Relaxed structures: CuGaTe2

A uniaxial stress strained CuGaTe2 along [100]. Positive strain is tensile. The atoms and the rest of the lattice relaxed, so that the only stress is the imposed one.

CuGaTe2 (I-42d), relaxed in HISS+SOC:
{"group": "I-42d", "cell": {"a": 6.04, "c": 11.964}, "sites": [["Cu", "4a", 0, 0, 0], ["Ga", "4b", 0, 0, 0.5], ["Te", "8d", 0.2455, 0.75, 0.125]]}

CuGaTe2 (I-42d), +1% uniaxial strain along [100], relaxed in HSE06:
{"group": "I2_12_12_1", "cell": {"a": 6.044, "b": 6.124, "c": 11.989}, "sites": [["Cu", "4c", 0, 0.25, 0.6248], ["Ga", "4c", 0, 0.25, 0.1252], ["Te", "4a", 0.2431, 0.5, 0.75], ["Te", "4b", 0.25, 0.0058, 0.5]]}

CuGaTe2 (I-42d), +1% uniaxial strain along [100], relaxed in PBEsol:
{"group": "I2_12_12_1", "cell": {"a": 5.962, "b": 6.044, "c": 11.912}, "sites": [["Cu", "4c", 0, 0.25, 0.6249], ["Ga", "4c", 0, 0.25, 0.1251], ["Te", "4a", 0.2351, 0.5, 0.75], ["Te", "4b", 0.25, 0.0141, 0.5]]}

CuGaTe2 (I-42d), +1% uniaxial strain along [100], relaxed in r2SCAN:
{"group": "I2_12_12_1", "cell": {"a": 6.011, "b": 6.092, "c": 11.977}, "sites": [["Cu", "4c", 0, 0.25, 0.6249], ["Ga", "4c", 0, 0.25, 0.1251], ["Te", "4a", 0.2385, 0.5, 0.75], ["Te", "4b", 0.25, 0.0106, 0.5]]}

CuGaTe2 (I-42d), +1% uniaxial strain along [100], relaxed in HISS+SOC:
{"group": "I2_12_12_1", "cell": {"a": 6.021, "b": 6.101, "c": 11.922}, "sites": [["Cu", "4c", 0, 0.25, 0.6248], ["Ga", "4c", 0, 0.25, 0.1252], ["Te", "4a", 0.2453, 0.5, 0.75], ["Te", "4b", 0.25, 0.0036, 0.5]]}

CuGaTe2 (I-42d), +2% uniaxial strain along [100], relaxed in HSE06:
{"group": "I2_12_12_1", "cell": {"a": 6.024, "b": 6.185, "c": 11.948}, "sites": [["Cu", "4c", 0, 0.25, 0.6246], ["Ga", "4c", 0, 0.25, 0.1254], ["Te", "4a", 0.2428, 0.5, 0.75], ["Te", "4b", 0.25, 0.005, 0.5]]}

CuGaTe2 (I-42d), +2% uniaxial strain along [100], relaxed in PBEsol:
{"group": "I2_12_12_1", "cell": {"a": 5.941, "b": 6.104, "c": 11.871}, "sites": [["Cu", "4c", 0, 0.25, 0.6249], ["Ga", "4c", 0, 0.25, 0.1252], ["Te", "4a", 0.2348, 0.5, 0.75], ["Te", "4b", 0.25, 0.0135, 0.5]]}

CuGaTe2 (I-42d), +2% uniaxial strain along [100], relaxed in r2SCAN:
{"group": "I2_12_12_1", "cell": {"a": 5.991, "b": 6.152, "c": 11.937}, "sites": [["Cu", "4c", 0, 0.25, 0.6248], ["Ga", "4c", 0, 0.25, 0.1252], ["Te", "4a", 0.2383, 0.5, 0.75], ["Te", "4b", 0.25, 0.01, 0.5]]}

CuGaTe2 (I-42d), +2% uniaxial strain along [100], relaxed in HISS+SOC:
{"group": "I2_12_12_1", "cell": {"a": 6.002, "b": 6.161, "c": 11.881}, "sites": [["Cu", "4c", 0, 0.25, 0.6246], ["Ga", "4c", 0, 0.25, 0.1254], ["Te", "4a", 0.2451, 0.5, 0.75], ["Te", "4b", 0.25, 0.0027, 0.5]]}

CuGaTe2 (I-42d), +3% uniaxial strain along [100], relaxed in HISS+SOC:
{"group": "I2_12_12_1", "cell": {"a": 5.984, "b": 6.222, "c": 11.841}, "sites": [["Cu", "4c", 0, 0.25, 0.6244], ["Ga", "4c", 0, 0.25, 0.1256], ["Te", "4a", 0.2448, 0.5, 0.75], ["Te", "4b", 0.25, 0.0018, 0.5]]}

CuGaTe2 (I-42d), +3% uniaxial strain along [100], other dimensions held, relaxed in HISS+SOC:
{"group": "I2_12_12_1", "cell": {"a": 6.041, "b": 6.222, "c": 11.965}, "sites": [["Cu", "4c", 0, 0.25, 0.6246], ["Ga", "4c", 0, 0.25, 0.1254], ["Te", "4a", 0.246, 0.5, 0.75], ["Te", "4b", 0.25, 0.0015, 0.5]]}
